Relaxed structures: TiCoNi2Al2

Hydrostatic pressure was applied to TiCoNi2Al2. The atoms and the lattice relaxed at each pressure.

TiCoNi2Al2 (Amm2), relaxed in MS2 (VASP):
{"group": "Amm2", "cell": {"a": 4.036, "b": 4.032, "c": 9.041}, "sites": [["Al", "2b", 0.5, 0, 0.3591], ["Al", "2b", 0.5, 0, 0.6636], ["Co", "2a", 0, 0, 0.8148], ["Ni", "2a", 0, 0, 0.5017], ["Ni", "2b", 0.5, 0, 0.0008], ["Ti", "2a", 0, 0, 0.16]]}

TiCoNi2Al2 (Amm2), at 4 GPa, relaxed in r2SCAN (VASP):
{"group": "Amm2", "cell": {"a": 4.035, "b": 4.025, "c": 8.91}, "sites": [["Al", "2b", 0.5, 0, 0.3587], ["Al", "2b", 0.5, 0, 0.6646], ["Co", "2a", 0, 0, 0.8148], ["Ni", "2a", 0, 0, 0.5013], ["Ni", "2b", 0.5, 0, 0.0011], ["Ti", "2a", 0, 0, 0.1596]]}

TiCoNi2Al2 (Amm2), at 4 GPa, relaxed in PBEsol (VASP):
{"group": "Amm2", "cell": {"a": 4.024, "b": 4.016, "c": 8.881}, "sites": [["Al", "2b", 0.5, 0, 0.358], ["Al", "2b", 0.5, 0, 0.6643], ["Co", "2a", 0, 0, 0.8155], ["Ni", "2a", 0, 0, 0.5013], ["Ni", "2b", 0.5, 0, 0.0014], ["Ti", "2a", 0, 0, 0.1595]]}

TiCoNi2Al2 (Amm2), at 4 GPa, relaxed in MS2 (VASP):
{"group": "Amm2", "cell": {"a": 4.013, "b": 4.008, "c": 8.945}, "sites": [["Al", "2b", 0.5, 0, 0.3584], ["Al", "2b", 0.5, 0, 0.6639], ["Co", "2a", 0, 0, 0.8156], ["Ni", "2a", 0, 0, 0.5015], ["Ni", "2b", 0.5, 0, 0.0006], ["Ti", "2a", 0, 0, 0.16]]}

TiCoNi2Al2 (Amm2), at 8 GPa, relaxed in r2SCAN (VASP):
{"group": "Amm2", "cell": {"a": 4.013, "b": 4.003, "c": 8.826}, "sites": [["Al", "2b", 0.5, 0, 0.3582], ["Al", "2b", 0.5, 0, 0.6648], ["Co", "2a", 0, 0, 0.8155], ["Ni", "2a", 0, 0, 0.5009], ["Ni", "2b", 0.5, 0, 0.001], ["Ti", "2a", 0, 0, 0.1596]]}

TiCoNi2Al2 (Amm2), at 8 GPa, relaxed in PBEsol (VASP):
{"group": "Amm2", "cell": {"a": 4.002, "b": 3.994, "c": 8.798}, "sites": [["Al", "2b", 0.5, 0, 0.3575], ["Al", "2b", 0.5, 0, 0.6646], ["Co", "2a", 0, 0, 0.8162], ["Ni", "2a", 0, 0, 0.5009], ["Ni", "2b", 0.5, 0, 0.0013], ["Ti", "2a", 0, 0, 0.1595]]}

TiCoNi2Al2 (Amm2), at 8 GPa, relaxed in MS2 (VASP):
{"group": "Amm2", "cell": {"a": 3.993, "b": 3.988, "c": 8.856}, "sites": [["Al", "2b", 0.5, 0, 0.3579], ["Al", "2b", 0.5, 0, 0.6642], ["Co", "2a", 0, 0, 0.8164], ["Ni", "2a", 0, 0, 0.501], ["Ni", "2b", 0.5, 0, 0.0005], ["Ti", "2a", 0, 0, 0.16]]}

TiCoNi2Al2 (Amm2), at 12 GPa, relaxed in r2SCAN (VASP):
{"group": "Amm2", "cell": {"a": 3.992, "b": 3.982, "c": 8.752}, "sites": [["Al", "2b", 0.5, 0, 0.3577], ["Al", "2b", 0.5, 0, 0.6651], ["Co", "2a", 0, 0, 0.8161], ["Ni", "2a", 0, 0, 0.5006], ["Ni", "2b", 0.5, 0, 0.001], ["Ti", "2a", 0, 0, 0.1595]]}

TiCoNi2Al2 (Amm2), at 12 GPa, relaxed in PBEsol (VASP):
{"group": "Amm2", "cell": {"a": 3.981, "b": 3.973, "c": 8.723}, "sites": [["Al", "2b", 0.5, 0, 0.357], ["Al", "2b", 0.5, 0, 0.6648], ["Co", "2a", 0, 0, 0.8168], ["Ni", "2a", 0, 0, 0.5006], ["Ni", "2b", 0.5, 0, 0.0013], ["Ti", "2a", 0, 0, 0.1595]]}

TiCoNi2Al2 (Amm2), at 12 GPa, relaxed in MS2 (VASP):
{"group": "Amm2", "cell": {"a": 3.972, "b": 3.966, "c": 8.786}, "sites": [["Al", "2b", 0.5, 0, 0.3574], ["Al", "2b", 0.5, 0, 0.6644], ["Co", "2a", 0, 0, 0.817], ["Ni", "2a", 0, 0, 0.5007], ["Ni", "2b", 0.5, 0, 0.0006], ["Ti", "2a", 0, 0, 0.16]]}
